Relaxed structures: InGa2AsSb2

Biaxial strain was applied to InGa2AsSb2 in the (10-10) plane. Positive strain is tensile. Indices refer to the conventional cell of the ordered crystal (P3m1). The atoms and the rest of the lattice relaxed, so that the only stress is the imposed one.

InGa2AsSb2 (P3m1), relaxed in MS0 (VASP):
{"group": "P3m1", "cell": {"a": 4.327, "c": 10.668}, "sites": [["As", "1a", 0, 0, 0.2623], ["Ga", "1b", "1/3", "2/3", 0.6591], ["Ga", "1c", "2/3", "1/3", 0.3282], ["In", "1a", 0, 0, 0.0148], ["Sb", "1b", "1/3", "2/3", 0.9078], ["Sb", "1c", "2/3", "1/3", 0.5778]]}

InGa2AsSb2 (P3m1), relaxed in HISS (our DFT code):
{"group": "P3m1", "cell": {"a": 4.304, "c": 10.599}, "sites": [["As", "1a", 0, 0, 0.261], ["Ga", "1b", "1/3", "2/3", 0.6607], ["Ga", "1c", "2/3", "1/3", 0.3283], ["In", "1a", 0, 0, 0.0138], ["Sb", "1b", "1/3", "2/3", 0.9083], ["Sb", "1c", "2/3", "1/3", 0.5779]]}

InGa2AsSb2 (P3m1), relaxed in HSE06 (our DFT code):
{"group": "P3m1", "cell": {"a": 4.335, "c": 10.675}, "sites": [["As", "1a", 0, 0, 0.2616], ["Ga", "1b", "1/3", "2/3", 0.6605], ["Ga", "1c", "2/3", "1/3", 0.3276], ["In", "1a", 0, 0, 0.0145], ["Sb", "1b", "1/3", "2/3", 0.9082], ["Sb", "1c", "2/3", "1/3", 0.5776]]}

InGa2AsSb2 (P3m1), -1.5% biaxial strain in the (10-10) plane, relaxed in r2SCAN (our DFT code):
{"group": "Cm", "cell": {"a": 7.588, "b": 4.268, "c": 10.51, "beta": 90.43}, "sites": [["As", "2a", 0.4986, 0.5, 0.7369], ["Ga", "2a", 0.1659, 0.5, 0.673], ["Ga", "2a", 0.3352, 0, 0.3406], ["In", "2a", 0.0018, 0, 0.9857], ["Sb", "2a", 0.1665, 0.5, 0.422], ["Sb", "2a", 0.332, 0, 0.0918]]}

InGa2AsSb2 (P3m1), -1.5% biaxial strain in the (10-10) plane, relaxed in PBEsol (our DFT code):
{"group": "Cm", "cell": {"a": 7.564, "b": 4.251, "c": 10.469, "beta": 90.45}, "sites": [["As", "2a", 0.4983, 0.5, 0.7363], ["Ga", "2a", 0.166, 0.5, 0.6736], ["Ga", "2a", 0.3356, 0, 0.3408], ["In", "2a", 0.0016, 0, 0.9853], ["Sb", "2a", 0.1667, 0.5, 0.4222], ["Sb", "2a", 0.3317, 0, 0.0917]]}

InGa2AsSb2 (P3m1), -1.5% biaxial strain in the (10-10) plane, relaxed in MS0 (VASP):
{"group": "Cm", "cell": {"a": 7.569, "b": 4.263, "c": 10.506, "beta": 90.08}, "sites": [["As", "2a", 0.4948, 0.5, 0.737], ["Ga", "2a", 0.1627, 0.5, 0.6727], ["Ga", "2a", 0.3412, 0, 0.3408], ["In", "2a", 0.0002, 0, 0.986], ["Sb", "2a", 0.1712, 0.5, 0.4217], ["Sb", "2a", 0.33, 0, 0.0918]]}

InGa2AsSb2 (P3m1), -1.5% biaxial strain in the (10-10) plane, relaxed in HISS (our DFT code):
{"group": "Cm", "cell": {"a": 7.532, "b": 4.239, "c": 10.442, "beta": 90.42}, "sites": [["As", "2a", 0.4986, 0.5, 0.7378], ["Ga", "2a", 0.1658, 0.5, 0.6726], ["Ga", "2a", 0.335, 0, 0.3402], ["In", "2a", 0.0019, 0, 0.9864], ["Sb", "2a", 0.1663, 0.5, 0.4217], ["Sb", "2a", 0.3323, 0, 0.0913]]}

InGa2AsSb2 (P3m1), -1.5% biaxial strain in the (10-10) plane, relaxed in HSE06 (our DFT code):
{"group": "Cm", "cell": {"a": 7.593, "b": 4.27, "c": 10.515, "beta": 90.43}, "sites": [["As", "2a", 0.4985, 0.5, 0.7372], ["Ga", "2a", 0.166, 0.5, 0.6733], ["Ga", "2a", 0.3353, 0, 0.3404], ["In", "2a", 0.0019, 0, 0.9858], ["Sb", "2a", 0.1665, 0.5, 0.422], ["Sb", "2a", 0.3318, 0, 0.0913]]}

InGa2AsSb2 (P3m1), -3% biaxial strain in the (10-10) plane, relaxed in r2SCAN (our DFT code):
{"group": "Cm", "cell": {"a": 7.673, "b": 4.203, "c": 10.349, "beta": 90.9}, "sites": [["As", "2a", 0.4968, 0.5, 0.7355], ["Ga", "2a", 0.1648, 0.5, 0.674], ["Ga", "2a", 0.3373, 0, 0.3417], ["In", "2a", 0.0035, 0, 0.9861], ["Sb", "2a", 0.1666, 0.5, 0.4215], ["Sb", "2a", 0.331, 0, 0.0912]]}

InGa2AsSb2 (P3m1), -3% biaxial strain in the (10-10) plane, relaxed in PBEsol (our DFT code):
{"group": "Cm", "cell": {"a": 7.659, "b": 4.186, "c": 10.309, "beta": 90.96}, "sites": [["As", "2a", 0.4959, 0.5, 0.7345], ["Ga", "2a", 0.1647, 0.5, 0.675], ["Ga", "2a", 0.3385, 0, 0.3421], ["In", "2a", 0.0032, 0, 0.9854], ["Sb", "2a", 0.1673, 0.5, 0.4218], ["Sb", "2a", 0.3303, 0, 0.0912]]}

InGa2AsSb2 (P3m1), -3% biaxial strain in the (10-10) plane, relaxed in HISS (our DFT code):
{"group": "Cm", "cell": {"a": 7.616, "b": 4.174, "c": 10.282, "beta": 90.86}, "sites": [["As", "2a", 0.4969, 0.5, 0.7363], ["Ga", "2a", 0.1649, 0.5, 0.6737], ["Ga", "2a", 0.3371, 0, 0.3414], ["In", "2a", 0.0036, 0, 0.9866], ["Sb", "2a", 0.1663, 0.5, 0.4213], ["Sb", "2a", 0.3311, 0, 0.0908]]}

InGa2AsSb2 (P3m1), -3% biaxial strain in the (10-10) plane, relaxed in HSE06 (our DFT code):
{"group": "Cm", "cell": {"a": 7.677, "b": 4.205, "c": 10.354, "beta": 90.87}, "sites": [["As", "2a", 0.4967, 0.5, 0.7357], ["Ga", "2a", 0.165, 0.5, 0.6744], ["Ga", "2a", 0.3375, 0, 0.3415], ["In", "2a", 0.0035, 0, 0.9861], ["Sb", "2a", 0.1666, 0.5, 0.4215], ["Sb", "2a", 0.3307, 0, 0.0908]]}

InGa2AsSb2 (P3m1), -4.5% biaxial strain in the (10-10) plane, relaxed in r2SCAN (our DFT code):
{"group": "Cm", "cell": {"a": 7.767, "b": 4.138, "c": 10.189, "beta": 91.41}, "sites": [["As", "2a", 0.4944, 0.5, 0.7337], ["Ga", "2a", 0.1632, 0.5, 0.6754], ["Ga", "2a", 0.34, 0, 0.3429], ["In", "2a", 0.0053, 0, 0.9864], ["Sb", "2a", 0.167, 0.5, 0.4211], ["Sb", "2a", 0.3301, 0, 0.0905]]}

InGa2AsSb2 (P3m1), -4.5% biaxial strain in the (10-10) plane, relaxed in PBEsol (our DFT code):
{"group": "Cm", "cell": {"a": 7.767, "b": 4.121, "c": 10.15, "beta": 91.51}, "sites": [["As", "2a", 0.4929, 0.5, 0.732], ["Ga", "2a", 0.1632, 0.5, 0.6769], ["Ga", "2a", 0.342, 0, 0.3438], ["In", "2a", 0.0048, 0, 0.9852], ["Sb", "2a", 0.1683, 0.5, 0.4215], ["Sb", "2a", 0.3288, 0, 0.0906]]}

InGa2AsSb2 (P3m1), -4.5% biaxial strain in the (10-10) plane, relaxed in HISS (our DFT code):
{"group": "Cm", "cell": {"a": 7.707, "b": 4.11, "c": 10.123, "beta": 91.34}, "sites": [["As", "2a", 0.4947, 0.5, 0.7345], ["Ga", "2a", 0.1636, 0.5, 0.675], ["Ga", "2a", 0.3397, 0, 0.3427], ["In", "2a", 0.0053, 0, 0.9868], ["Sb", "2a", 0.1667, 0.5, 0.4208], ["Sb", "2a", 0.3299, 0, 0.0902]]}

InGa2AsSb2 (P3m1), -4.5% biaxial strain in the (10-10) plane, relaxed in HSE06 (our DFT code):
{"group": "Cm", "cell": {"a": 7.767, "b": 4.14, "c": 10.194, "beta": 91.35}, "sites": [["As", "2a", 0.4945, 0.5, 0.7342], ["Ga", "2a", 0.1636, 0.5, 0.6754], ["Ga", "2a", 0.34, 0, 0.3427], ["In", "2a", 0.0052, 0, 0.9866], ["Sb", "2a", 0.1669, 0.5, 0.4209], ["Sb", "2a", 0.3297, 0, 0.0902]]}

InGa2AsSb2 (P3m1), -4.5% biaxial strain in the (10-10) plane, other dimensions held, relaxed in r2SCAN (our DFT code):
{"group": "Cm", "cell": {"a": 7.505, "b": 4.138, "c": 10.19, "beta": 90.0}, "sites": [["As", "2a", 0.4944, 0.5, 0.7341], ["Ga", "2a", 0.164, 0.5, 0.6746], ["Ga", "2a", 0.3397, 0, 0.3423], ["In", "2a", 0.0039, 0, 0.9847], ["Sb", "2a", 0.1678, 0.5, 0.4221], ["Sb", "2a", 0.3302, 0, 0.0922]]}

InGa2AsSb2 (P3m1), -4.5% biaxial strain in the (10-10) plane, other dimensions held, relaxed in PBEsol (our DFT code):
{"group": "Cm", "cell": {"a": 7.474, "b": 4.121, "c": 10.15, "beta": 90.0}, "sites": [["As", "2a", 0.4936, 0.5, 0.733], ["Ga", "2a", 0.1638, 0.5, 0.6756], ["Ga", "2a", 0.3419, 0, 0.3426], ["In", "2a", 0.0025, 0, 0.9839], ["Sb", "2a", 0.1696, 0.5, 0.4226], ["Sb", "2a", 0.3286, 0, 0.0923]]}

InGa2AsSb2 (P3m1), -4.5% biaxial strain in the (10-10) plane, other dimensions held, relaxed in HISS (our DFT code):
{"group": "Cm", "cell": {"a": 7.454, "b": 4.11, "c": 10.124, "beta": 90.0}, "sites": [["As", "2a", 0.4948, 0.5, 0.7349], ["Ga", "2a", 0.1643, 0.5, 0.6743], ["Ga", "2a", 0.3391, 0, 0.342], ["In", "2a", 0.0041, 0, 0.9853], ["Sb", "2a", 0.1672, 0.5, 0.4218], ["Sb", "2a", 0.3305, 0, 0.0917]]}

InGa2AsSb2 (P3m1), -4.5% biaxial strain in the (10-10) plane, other dimensions held, relaxed in HSE06 (our DFT code):
{"group": "Cm", "cell": {"a": 7.509, "b": 4.14, "c": 10.194, "beta": 90.0}, "sites": [["As", "2a", 0.4947, 0.5, 0.7343], ["Ga", "2a", 0.1644, 0.5, 0.675], ["Ga", "2a", 0.3398, 0, 0.3421], ["In", "2a", 0.0036, 0, 0.9847], ["Sb", "2a", 0.1678, 0.5, 0.4221], ["Sb", "2a", 0.3297, 0, 0.0917]]}
